Crystal record: YV2Ru3 (P4/mmm)

This crystal was modelled from YNb2Ru3 (P4/mmm) by replacing Nb by V.

We optimised the atoms and lattice with plane-wave r2SCAN in VASP, keeping the symmetry. For comparison we relaxed it with PBEsol (GPAW) and the machine-learned potential MACE-MPA-0.

Computing times, on virtual CPUs of a shared Intel Xeon server
Method | k-points | One run
r2SCAN (VASP) | 12×12×4 | not given
r2SCAN (GPAW) | 12×12×4 | 2.2 min on 8 CPUs
PBEsol (GPAW) | 12×12×4 | 2.6 min on 2 CPUs
MS-B86bl (VASP) | 12×12×4 | not given
r2SCAN+rVV10 (VASP) | 12×12×4 | not given
MACE-MPA-0 | n/a | under 1 s on 1 CPU
PBEsol+DMFT (w2dynamics) | 14×14×4 | not given
One run is the wall time to compute the 6-atom cell from scratch, at fixed geometry with those k-points, plus any analysis of its bands, orbitals and charges, which differs between methods. DMFT's k-points and times are for primitive cells, which can have fewer atoms, and one run covers its bands and all the iterations of its loop.

The density of states is a broadened average over interpolated bands, and can be 20% or more from the value at the Fermi level itself.

The crystal is tetragonal (P4/mmm). Its primitive cell in extended XYZ format, in Å:
6
Lattice="3.0205 0 0 0 3.0205 0 0 0 10.186" pbc="T T T"
Y 0 0 0
V 0 0 3.53
V 0 0 6.656
Ru 1.51 1.51 5.093
Ru 1.51 1.51 2.218
Ru 1.51 1.51 7.968

Property | Method and value
Formation energy (eV/atom) | r2SCAN gives −0.320, PBEsol gives −0.230, MACE-MPA-0 gives −0.271
Volume per atom (Å³) | r2SCAN gives 15.49, PBEsol gives 15.12, MACE-MPA-0 gives 15.79
Bulk modulus (GPa) | MACE-MPA-0 gives 172
Density of states at E_F (states/eV per atom) | r2SCAN gives 0.79, PBEsol gives 0.92

It has no band gap in r2SCAN, and the states at the Fermi level are mainly V d and Ru d. Dynamical mean-field theory (PBEsol+DMFT in w2dynamics; U = 4.7 eV and J = 0.62 eV on Ru d; U = 4.9 eV and J = 0.64 eV on V d) describes the paramagnet at 600 K. Such results depend on U and J. The paramagnet is a Fermi liquid. It has a mass enhancement of 1.2 and no large unscreened d moment.

At 0 K, MACE-MPA-0 finds no imaginary vibration in a supercell of 24 atoms.